Relaxed structures: FePd3

Biaxial strain was applied to FePd3 in the (110) plane. Positive strain is tensile. The atoms and the rest of the lattice relaxed, so that the only stress is the imposed one.

FePd3 (Pm-3m), +0.8% biaxial strain in the (110) plane, spin-polarized, relaxed in PBEsol (VASP):
{"group": "Cmmm", "cell": {"a": 5.375, "b": 5.453, "c": 3.856}, "sites": [["Fe", "2a", 0, 0, 0], ["Pd", "2b", 0, 0.5, 0], ["Pd", "4f", 0.25, 0.25, 0.5]]}

FePd3 (Pm-3m), +1.6% biaxial strain in the (110) plane, spin-polarized, relaxed in PBEsol (VASP):
{"group": "Cmmm", "cell": {"a": 5.344, "b": 5.496, "c": 3.887}, "sites": [["Fe", "2a", 0, 0, 0], ["Pd", "2b", 0, 0.5, 0], ["Pd", "4f", 0.25, 0.25, 0.5]]}

FePd3 (Pm-3m), +2.4% biaxial strain in the (110) plane, spin-polarized, relaxed in PBEsol (VASP):
{"group": "Cmmm", "cell": {"a": 5.315, "b": 5.54, "c": 3.917}, "sites": [["Fe", "2a", 0, 0, 0], ["Pd", "2b", 0, 0.5, 0], ["Pd", "4f", 0.25, 0.25, 0.5]]}

FePd3 (Pm-3m), +2.4% biaxial strain in the (110) plane, other dimensions held, spin-polarized, relaxed in PBEsol (VASP):
{"group": "Cmmm", "cell": {"a": 5.41, "b": 5.54, "c": 3.917}, "sites": [["Fe", "2a", 0, 0, 0], ["Pd", "2b", 0, 0.5, 0], ["Pd", "4f", 0.25, 0.25, 0.5]]}
